Tetragonal HfNb2Mn3 from first principles

This crystal was built from HfTi2Mn3 (P4/mmm) by replacing Ti by Nb.

r2SCAN: meta-GGA DFT (our DFT code), gave the structure
PBEsol: plane-wave DFT (our DFT code), relaxed for itself
MACE-MPA-0: machine-learned potential, relaxed for itself

Computing times, on virtual CPUs of a shared AMD EPYC server
Method | k-points | One run
r2SCAN (our DFT code) | 13×13×5 | 1.9 min on 1 CPU
r2SCAN (VASP) | 13×13×5 | not given
PBEsol (our DFT code) | 13×13×5 | 77 s on 1 CPU
r2SCAN (our DFT code, second run) | 13×13×5 | 82 s on 1 CPU
RPA@PBEsol (VASP) | n/a | not given
MACE-MPA-0 | n/a | under 1 s on 1 CPU
PBEsol+DMFT (w2dynamics) | 14×14×4 | not given
One run is the wall time to compute the 6-atom cell from scratch, at fixed geometry with those k-points, plus any analysis of its bands, orbitals and charges, which differs between methods. The RPA's time for a cell covers about twenty starts of its program, on the primitive cell and several k-meshes, which count as one run. DMFT's k-points and times are for primitive cells, which can have fewer atoms, and one run covers its bands and all the iterations of its loop.

r2SCAN tends to overstate a metal's moments. The formation energy's elemental references include antiferromagnetic fcc Mn. The density of states is a broadened average over interpolated bands, and can be 20% or more from the value at the Fermi level itself. The spins were started parallel, and another order may lie lower.

The crystal is tetragonal (P4/mmm). Its primitive cell in JSON:
{"lattice_angstrom": [[3.0966, 0.0, 0.0], [0.0, 3.0966, 0.0], [0.0, 0.0, 9.331]], "species": ["Nb", "Nb", "Mn", "Mn", "Mn", "Hf"], "fractional": [[0.0, 0.0, 0.3302], [0.0, 0.0, 0.6698], [0.5, 0.5, 0.5], [0.5, 0.5, 0.1773], [0.5, 0.5, 0.8227], [0.0, 0.0, 0.0]]}

At 0 K, r2SCAN finds no imaginary vibration at the zone centre. The RPA's numerical error is about 5 meV per atom in a crystal with a clear gap and 15 in one without (40 in a magnetic metal), or at times three times that, so it doesn't resolve smaller differences. Its formation energies count from magnetic elements whose own energies can be 0.1 to 0.2 eV per atom off. In RPA@PBEsol (VASP), at the r2SCAN geometry and so with some strain energy, this crystal's formation energy from the elements is −0.164 eV/atom.

Property | r2SCAN | PBEsol | MACE-MPA-0
Formation energy (eV/atom) | 0.002 | −0.167 | −0.175
Spin moment per atom (μB) | 0.19 | 0.05 | n/a
Volume per atom (Å³) | 14.91 | 14.27 | 14.84
Bulk modulus (GPa) | n/a | 214 | 201
Density of states at E_F (states/eV per atom) | 0.47 | 0.73 | n/a

It has no band gap in r2SCAN. In VASP, r2SCAN gives a spin moment per atom of 0.05 μB, a volume per atom of 14.60 Å³ and a density of states at E_F of 0.57 states/eV per atom. The hybrid HSE06 in our DFT code has no result, as its electronic state failed the program's own checks. Dynamical mean-field theory (PBEsol+DMFT in w2dynamics; U = 6 eV and J = 0.76 eV on Mn d; U = 3 eV and J = 0.48 eV on Nb d) describes the paramagnet at 600 K. Such results depend on U and J. The paramagnet is a Fermi liquid. It has a mass enhancement of 1.4 and no large unscreened d moment.